Crystal record: Cs2SrMgBr6 (Fm-3m)

The starting structure is a calculated one from the Alexandria database (agm004470436).

How was it computed?
We optimised the atoms and lattice with plane-wave HSE06 in our DFT code, keeping the symmetry. We then ran G0W0@HSE06 (VASP) and PBEsol+SOC (VASP) on the result. For comparison we relaxed it with r2SCAN (our DFT code).

Computing times, on virtual CPUs of a shared AMD EPYC server
Method | k-points | One run
HSE06 (our DFT code) | 4×4×4 | 58 s on 2 CPUs
HSE06 (VASP) | 2×2×2 | not given
r2SCAN (our DFT code) | 4×4×4 | 26 s on 1 CPU
PBEsol+SOC (VASP) | 4×4×4 | not given
r2SCAN+rVV10 (our DFT code) | 4×4×4 | 15 s on 1 CPU
MS0 (VASP) | 4×4×4 | not given
CAM-B3LYP (VASP) | 2×2×2 | not given
G0W0@HSE06 (VASP) | 2×2×2 | not given
evGW0@r2SCAN (VASP) | 2×2×2 | not given
G0W0+BSE (VASP) | 3×3×3 | not given
One run is the wall time to compute the 10-atom cell from scratch, at fixed geometry with those k-points, plus any analysis of its bands, orbitals and charges, which differs between methods. Semilocal runs correct the energies, forces and stresses of HSE06 (VASP) and CAM-B3LYP (VASP) for a coarse k-mesh, and a single run's time leaves them out. The time of a method with +BSE in its name includes its semilocal bands and screening, but not the run whose gap it borrows.

The G0W0@HSE06 gap is rough, as its basis and k-mesh aren't fully converged. The formation energy's elemental references include the Br2 molecule.

Where are the atoms?
The crystal is cubic (Fm-3m). Its primitive cell in fractional coordinates:
a, b, c = 8.031, 8.031, 8.031 Å; α, β, γ = 60°, 60°, 60°
Mg 0.5 0.5 0.5
Br 0.736 0.264 0.264
Br 0.264 0.736 0.736
Br 0.264 0.736 0.264
Br 0.736 0.264 0.736
Br 0.264 0.264 0.736
Br 0.736 0.736 0.264
Sr 0 0 0
Cs 0.25 0.25 0.25
Cs 0.75 0.75 0.75

Sr has 6 Br at 3.00 Å; Mg has 6 Br at 2.68 Å.

What does the calculation predict?
Property | Method and value
Band gap (eV) | HSE06 gives 5.22, G0W0@HSE06 gives 6.79, r2SCAN gives 4.87, PBEsol+SOC gives 3.75
Formation energy (eV/atom) | HSE06 gives −2.027, r2SCAN gives −2.191
Volume per atom (Å³) | HSE06 gives 36.63, r2SCAN gives 36.20
Harmonic-mean electron mass (m_e) | r2SCAN gives 0.317
Highest TO phonon at Γ (cm⁻¹) | HSE06 gives 215, r2SCAN gives 223

In HSE06 the gap is direct; the valence edge is mainly Br p; the conduction edge is mainly Br s and Mg s. The self-consistent evGW0@r2SCAN in the program VASP gives a band gap of 6.89 eV. Excitons were added by the Bethe-Salpeter equation (G0W0+BSE, in VASP), on r2SCAN bands moved rigidly to the gap of G0W0@HSE06. The equation's k-mesh and limited bands can put its refractive index 5% off, or 10% near the absorption edge. Too narrow a borrowed gap puts the excitons too low by as much, and an index too high. In G0W0+BSE, the mean refractive index at 589 nm is 1.77.

What is known of its stability?
At 0 K, HSE06 finds a vibration that is very soft or unstable.